Relaxed structures: AlN

Biaxial strain was applied to AlN in the (0001) plane. Positive strain is tensile. The atoms and the rest of the lattice relaxed, so that the only stress is the imposed one.

AlN (P63mc), relaxed in r2SCAN+rVV10 (VASP):
{"group": "P6_3mc", "cell": {"a": 3.102, "c": 4.97}, "sites": [["Al", "2b", "1/3", "2/3", 0.9991], ["N", "2b", "1/3", "2/3", 0.3809]]}

AlN (P63mc), -2% biaxial strain in the (0001) plane, relaxed in PBEsol (GPAW):
{"group": "P6_3mc", "cell": {"a": 3.058, "c": 5.055}, "sites": [["Al", "2b", "1/3", "2/3", 0.002], ["N", "2b", "1/3", "2/3", 0.378]]}

AlN (P63mc), -2% biaxial strain in the (0001) plane, relaxed in r2SCAN+rVV10 (VASP):
{"group": "P6_3mc", "cell": {"a": 3.04, "c": 5.023}, "sites": [["Al", "2b", "1/3", "2/3", 0.0019], ["N", "2b", "1/3", "2/3", 0.3781]]}

AlN (P63mc), -1% biaxial strain in the (0001) plane, relaxed in PBEsol (GPAW):
{"group": "P6_3mc", "cell": {"a": 3.09, "c": 5.026}, "sites": [["Al", "2b", "1/3", "2/3", 0.0006], ["N", "2b", "1/3", "2/3", 0.3794]]}

AlN (P63mc), -1% biaxial strain in the (0001) plane, relaxed in r2SCAN+rVV10 (VASP):
{"group": "P6_3mc", "cell": {"a": 3.071, "c": 4.997}, "sites": [["Al", "2b", "1/3", "2/3", 0.0005], ["N", "2b", "1/3", "2/3", 0.3795]]}

AlN (P63mc), +1% biaxial strain in the (0001) plane, relaxed in PBEsol (GPAW):
{"group": "P6_3mc", "cell": {"a": 3.152, "c": 4.964}, "sites": [["Al", "2b", "1/3", "2/3", 0.9975], ["N", "2b", "1/3", "2/3", 0.3825]]}

AlN (P63mc), +1% biaxial strain in the (0001) plane, relaxed in r2SCAN+rVV10 (VASP):
{"group": "P6_3mc", "cell": {"a": 3.133, "c": 4.941}, "sites": [["Al", "2b", "1/3", "2/3", 0.9977], ["N", "2b", "1/3", "2/3", 0.3823]]}

AlN (P63mc), +2% biaxial strain in the (0001) plane, relaxed in PBEsol (GPAW):
{"group": "P6_3mc", "cell": {"a": 3.183, "c": 4.93}, "sites": [["Al", "2b", "1/3", "2/3", 0.9959], ["N", "2b", "1/3", "2/3", 0.3841]]}

AlN (P63mc), +2% biaxial strain in the (0001) plane, relaxed in r2SCAN+rVV10 (VASP):
{"group": "P6_3mc", "cell": {"a": 3.164, "c": 4.911}, "sites": [["Al", "2b", "1/3", "2/3", 0.9963], ["N", "2b", "1/3", "2/3", 0.3837]]}

AlN (P63mc), +2% biaxial strain in the (0001) plane, other dimensions held, relaxed in PBEsol (GPAW):
{"group": "P6_3mc", "cell": {"a": 3.183, "c": 4.996}, "sites": [["Al", "2b", "1/3", "2/3", 0.9974], ["N", "2b", "1/3", "2/3", 0.3826]]}

AlN (P63mc), +2% biaxial strain in the (0001) plane, other dimensions held, relaxed in r2SCAN+rVV10 (VASP):
{"group": "P6_3mc", "cell": {"a": 3.164, "c": 4.97}, "sites": [["Al", "2b", "1/3", "2/3", 0.9976], ["N", "2b", "1/3", "2/3", 0.3824]]}
